Relaxed structures: Ba2ZrO4

In Ba2ZrO4, one O atom in 20 (next to 1 Zr) was replaced by Si or Ge. All runs used one cell of 35 atoms, in which the atoms and the lattice relaxed.

Si substituting for O (next to 1 Zr) in Ba2ZrO4 (I4/mmm), 1 in 20, spin-polarized, relaxed in r2SCAN:
{"group": "I4", "cell": {"a": 9.428, "c": 13.89}, "sites": [["Ba", "2a", 0, 0, 0.019], ["Ba", "2a", 0, 0, 0.7553], ["Ba", "8c", 0.1085, 0.6887, 0.5498], ["Ba", "8c", 0.1102, 0.6843, 0.2522], ["O", "2a", 0, 0, 0.567], ["O", "4b", 0, 0.5, 0.3924], ["O", "8c", 0.0976, 0.6834, 0.0514], ["O", "8c", 0.0992, 0.197, 0.4065], ["O", "8c", 0.1001, 0.2018, 0.901], ["O", "8c", 0.1035, 0.7038, 0.7462], ["Si", "2a", 0, 0, 0.2224], ["Zr", "2a", 0, 0, 0.4237], ["Zr", "8c", 0.1057, 0.6952, 0.8999]]}

Si substituting for O (next to 1 Zr) in Ba2ZrO4 (I4/mmm), 1 in 20, spin-polarized, relaxed in PBEsol:
{"group": "I4", "cell": {"a": 9.37, "c": 13.717}, "sites": [["Ba", "2a", 0, 0, 0.0186], ["Ba", "2a", 0, 0, 0.7557], ["Ba", "8c", 0.1076, 0.688, 0.5498], ["Ba", "8c", 0.1103, 0.6851, 0.2522], ["O", "2a", 0, 0, 0.5687], ["O", "4b", 0, 0.5, 0.3911], ["O", "8c", 0.0967, 0.681, 0.0527], ["O", "8c", 0.0998, 0.1967, 0.4059], ["O", "8c", 0.0999, 0.2016, 0.9016], ["O", "8c", 0.1037, 0.7049, 0.7449], ["Si", "2a", 0, 0, 0.223], ["Zr", "2a", 0, 0, 0.4241], ["Zr", "8c", 0.1056, 0.6953, 0.8997]]}

Si substituting for O (next to 1 Zr) in Ba2ZrO4 (I4/mmm), 1 in 20, spin-polarized, relaxed in r2SCAN+rVV10:
{"group": "I4", "cell": {"a": 9.395, "c": 13.826}, "sites": [["Ba", "2a", 0, 0, 0.0192], ["Ba", "2a", 0, 0, 0.7553], ["Ba", "8c", 0.1085, 0.6892, 0.5501], ["Ba", "8c", 0.11, 0.6843, 0.252], ["O", "2a", 0, 0, 0.5676], ["O", "4b", 0, 0.5, 0.3928], ["O", "8c", 0.0981, 0.6841, 0.0521], ["O", "8c", 0.0991, 0.197, 0.4062], ["O", "8c", 0.0999, 0.2019, 0.9008], ["O", "8c", 0.1036, 0.7038, 0.7456], ["Si", "2a", 0, 0, 0.2224], ["Zr", "2a", 0, 0, 0.4236], ["Zr", "8c", 0.1056, 0.6953, 0.8999]]}

Ge substituting for O (next to 1 Zr) in Ba2ZrO4 (I4/mmm), 1 in 20, spin-polarized, relaxed in r2SCAN:
{"group": "I4", "cell": {"a": 9.429, "c": 13.904}, "sites": [["Ba", "2a", 0, 0, 0.0183], ["Ba", "2a", 0, 0, 0.7553], ["Ba", "8c", 0.1088, 0.6884, 0.5499], ["Ba", "8c", 0.1105, 0.6838, 0.2522], ["Ge", "2a", 0, 0, 0.2223], ["O", "2a", 0, 0, 0.5673], ["O", "4b", 0, 0.5, 0.3922], ["O", "8c", 0.0975, 0.6832, 0.0512], ["O", "8c", 0.0991, 0.1969, 0.4068], ["O", "8c", 0.1001, 0.2019, 0.9009], ["O", "8c", 0.1036, 0.7037, 0.7462], ["Zr", "2a", 0, 0, 0.4243], ["Zr", "8c", 0.1059, 0.695, 0.8999]]}

Ge substituting for O (next to 1 Zr) in Ba2ZrO4 (I4/mmm), 1 in 20, spin-polarized, relaxed in PBEsol:
{"group": "I4", "cell": {"a": 9.371, "c": 13.734}, "sites": [["Ba", "2a", 0, 0, 0.2177], ["Ba", "2a", 0, 0, 0.9557], ["Ba", "8c", 0.1079, 0.6877, 0.7498], ["Ba", "8c", 0.1107, 0.6844, 0.4522], ["Ge", "2a", 0, 0, 0.4227], ["O", "2a", 0, 0, 0.7691], ["O", "4b", 0, 0.5, 0.0909], ["O", "8c", 0.0965, 0.6806, 0.2525], ["O", "8c", 0.0997, 0.1966, 0.6063], ["O", "8c", 0.0999, 0.2018, 0.1014], ["O", "8c", 0.1038, 0.7049, 0.9451], ["Zr", "2a", 0, 0, 0.6249], ["Zr", "8c", 0.1058, 0.6951, 0.0997]]}

Ge substituting for O (next to 1 Zr) in Ba2ZrO4 (I4/mmm), 1 in 20, spin-polarized, relaxed in r2SCAN+rVV10:
{"group": "I4", "cell": {"a": 9.396, "c": 13.838}, "sites": [["Ba", "2a", 0, 0, 0.2185], ["Ba", "2a", 0, 0, 0.9554], ["Ba", "8c", 0.1088, 0.6889, 0.7501], ["Ba", "8c", 0.1102, 0.6839, 0.4519], ["Ge", "2a", 0, 0, 0.4223], ["O", "2a", 0, 0, 0.7679], ["O", "4b", 0, 0.5, 0.0926], ["O", "8c", 0.098, 0.6839, 0.2519], ["O", "8c", 0.099, 0.1969, 0.6065], ["O", "8c", 0.1, 0.202, 0.1007], ["O", "8c", 0.1037, 0.7037, 0.9457], ["Zr", "2a", 0, 0, 0.6241], ["Zr", "8c", 0.1058, 0.6952, 0.0999]]}
